Relaxed structures: NbNiCuAl

Films of NbNiCuAl with (110) faces were cut to different thicknesses. Each has the bulk's composition, and bare surfaces. The in-plane lattice was held at the bulk's, and all atoms relaxed.

The (110) surface of NbNiCuAl (F-43m), 4.2 Å film, relaxed in r2SCAN:
8
Lattice="6.0036 0 0 0 4.2452 0 0 0 15.1143" pbc="T T F"
Cu 1.602 0 6.122
Al 0.004 2.123 6.436
Ni 4.38 0 6.512
Nb 3.019 2.123 6.881
Nb 0.017 0 8.234
Ni 1.378 2.123 8.602
Al 3.006 0 8.678
Cu 4.604 2.123 8.992

The (110) surface of NbNiCuAl (F-43m), 4.2 Å film, relaxed in PBEsol:
8
Lattice="5.9801 0 0 0 4.2286 0 0 0 15.1143" pbc="T T F"
Cu 1.622 0 6.135
Al 0.001 2.114 6.421
Ni 4.333 0 6.497
Nb 3.013 2.114 6.906
Nb 0.023 0 8.208
Ni 1.343 2.114 8.617
Al 2.991 0 8.694
Cu 4.612 2.114 8.979

The (110) surface of NbNiCuAl (F-43m), 4.2 Å film, relaxed in r2SCAN+rVV10:
8
Lattice="5.9885 0 0 0 4.2345 0 0 0 15.1143" pbc="T T F"
Cu 1.601 0 6.121
Al 0.004 2.117 6.428
Ni 4.366 0 6.509
Nb 3.012 2.117 6.883
Nb 0.018 0 8.232
Ni 1.372 2.117 8.605
Al 2.998 0 8.686
Cu 4.595 2.117 8.993

The (110) surface of NbNiCuAl (F-43m), 6.3 Å film, relaxed in r2SCAN:
12
Lattice="6.0036 0 0 0 4.2452 0 0 0 17.2286" pbc="T T F"
Cu 1.404 0 6.179
Al 0.012 2.123 6.467
Nb 2.945 2.123 6.607
Ni 4.495 0 6.734
Nb 0.14 0 8.614
Al 3.001 0 8.614
Ni 1.581 2.123 8.614
Cu 4.584 2.123 8.614
Ni 4.495 0 10.495
Nb 2.945 2.123 10.622
Al 0.012 2.123 10.762
Cu 1.404 0 11.049

The (110) surface of NbNiCuAl (F-43m), 6.3 Å film, relaxed in PBEsol:
12
Lattice="5.9801 0 0 0 4.2286 0 0 0 17.2286" pbc="T T F"
Cu 1.423 0 6.234
Al 0.007 2.114 6.464
Nb 2.951 2.114 6.615
Ni 4.462 0 6.734
Nb 0.12 0 8.614
Al 2.972 0 8.614
Ni 1.562 2.114 8.614
Cu 4.571 2.114 8.614
Ni 4.462 0 10.495
Nb 2.951 2.114 10.613
Al 0.007 2.114 10.764
Cu 1.423 0 10.995

The (110) surface of NbNiCuAl (F-43m), 6.3 Å film, relaxed in r2SCAN+rVV10:
12
Lattice="5.9885 0 0 0 4.2345 0 0 0 17.2286" pbc="T T F"
Cu 1.405 0 6.196
Al 0.008 2.117 6.464
Nb 2.941 2.117 6.606
Ni 4.482 0 6.734
Nb 0.136 0 8.614
Al 2.992 0 8.614
Ni 1.575 2.117 8.614
Cu 4.572 2.117 8.614
Ni 4.482 0 10.494
Nb 2.941 2.117 10.622
Al 0.008 2.117 10.765
Cu 1.405 0 11.033

The (110) surface of NbNiCuAl (F-43m), 8.5 Å film, relaxed in r2SCAN:
16
Lattice="6.0036 0 0 0 4.2452 0 0 0 19.3428" pbc="T T F"
Cu 1.389 0 6.08
Al 5.984 2.123 6.434
Nb 2.877 2.123 6.618
Ni 4.432 0 6.699
Nb 0.138 0 8.482
Cu 4.526 2.123 8.612
Al 3.038 0 8.654
Ni 1.629 2.123 8.737
Ni 4.631 0 10.606
Cu 1.525 0 10.731
Al 0.037 2.123 10.688
Nb 3.14 2.123 10.861
Ni 1.431 2.123 12.643
Nb 5.879 0 12.725
Al 2.982 0 12.909
Cu 4.391 2.123 13.262

The (110) surface of NbNiCuAl (F-43m), 8.5 Å film, relaxed in PBEsol:
16
Lattice="5.9801 0 0 0 4.2286 0 0 0 19.3428" pbc="T T F"
Cu 1.401 0 6.105
Al 5.96 2.114 6.444
Nb 2.868 2.114 6.633
Ni 4.407 0 6.703
Nb 0.138 0 8.483
Cu 4.506 2.114 8.618
Al 3.02 0 8.655
Ni 1.619 2.114 8.746
Ni 4.61 0 10.597
Cu 1.516 0 10.725
Al 0.03 2.114 10.687
Nb 3.128 2.114 10.86
Ni 1.417 2.114 12.64
Nb 5.858 0 12.71
Al 2.97 0 12.899
Cu 4.391 2.114 13.238

The (110) surface of NbNiCuAl (F-43m), 8.5 Å film, relaxed in r2SCAN+rVV10:
16
Lattice="5.9885 0 0 0 4.2345 0 0 0 19.3428" pbc="T T F"
Cu 1.385 0 6.089
Al 5.964 2.117 6.431
Nb 2.87 2.117 6.622
Ni 4.421 0 6.703
Nb 0.14 0 8.484
Cu 4.516 2.117 8.614
Al 3.032 0 8.656
Ni 1.626 2.117 8.742
Ni 4.62 0 10.601
Cu 1.522 0 10.728
Al 0.037 2.117 10.686
Nb 3.134 2.117 10.859
Ni 1.427 2.117 12.64
Nb 5.864 0 12.721
Al 2.969 0 12.912
Cu 4.38 2.117 13.254

The (110) surface of NbNiCuAl (F-43m), 10.6 Å film, relaxed in r2SCAN:
20
Lattice="6.0036 0 0 0 4.2452 0 0 0 21.4571" pbc="T T F"
Cu 1.401 0 6.083
Al 5.986 2.123 6.396
Ni 4.403 0 6.711
Nb 2.876 2.123 6.662
Nb 0.108 0 8.476
Cu 4.606 2.123 8.6
Al 3.037 0 8.672
Ni 1.533 2.123 8.707
Cu 1.438 0 10.729
Ni 4.614 0 10.729
Al 0.02 2.123 10.729
Nb 3.062 2.123 10.729
Ni 1.533 2.123 12.75
Al 3.037 0 12.785
Cu 4.606 2.123 12.857
Nb 0.108 0 12.982
Ni 4.403 0 14.746
Nb 2.876 2.123 14.795
Al 5.986 2.123 15.061
Cu 1.401 0 15.374

The (110) surface of NbNiCuAl (F-43m), 10.6 Å film, relaxed in PBEsol:
20
Lattice="5.9801 0 0 0 4.2286 0 0 0 21.4571" pbc="T T F"
Cu 1.416 0 6.109
Al 5.963 2.114 6.404
Ni 4.372 0 6.717
Nb 2.867 2.114 6.683
Nb 0.106 0 8.477
Cu 4.593 2.114 8.609
Al 3.021 0 8.684
Ni 1.524 2.114 8.717
Cu 1.423 0 10.729
Ni 4.597 0 10.729
Al 0.017 2.114 10.729
Nb 3.051 2.114 10.729
Ni 1.524 2.114 12.74
Al 3.021 0 12.774
Cu 4.593 2.114 12.848
Nb 0.106 0 12.98
Ni 4.372 0 14.74
Nb 2.867 2.114 14.774
Al 5.963 2.114 15.053
Cu 1.416 0 15.348

The (110) surface of NbNiCuAl (F-43m), 10.6 Å film, relaxed in r2SCAN+rVV10:
20
Lattice="5.9885 0 0 0 4.2345 0 0 0 21.4571" pbc="T T F"
Cu 1.399 0 6.096
Al 5.966 2.117 6.395
Ni 4.392 0 6.717
Nb 2.87 2.117 6.667
Nb 0.108 0 8.482
Cu 4.594 2.117 8.604
Al 3.03 0 8.677
Ni 1.53 2.117 8.712
Cu 1.435 0 10.729
Ni 4.604 0 10.729
Al 0.02 2.117 10.729
Nb 3.055 2.117 10.729
Ni 1.53 2.117 12.745
Al 3.03 0 12.781
Cu 4.594 2.117 12.853
Nb 0.108 0 12.975
Ni 4.392 0 14.74
Nb 2.87 2.117 14.79
Al 5.966 2.117 15.062
Cu 1.399 0 15.361
